Relaxed structures: Sc3ZnN

In Sc3ZnN, a fraction x of the Zn atoms was replaced by Mn. Every composition used one cell of 10 atoms with 2 of these sites, and the atoms and the lattice relaxed.

Sc3ZnN (R-3c), relaxed in PBEsol (VASP):
{"group": "R-3c", "cell": {"a": 6.136, "c": 15.082}, "sites": [["N", "6b", 0, 0, 0], ["Sc", "18e", 0, 0.4509, 0.25], ["Zn", "6a", 0, 0, 0.25]]}
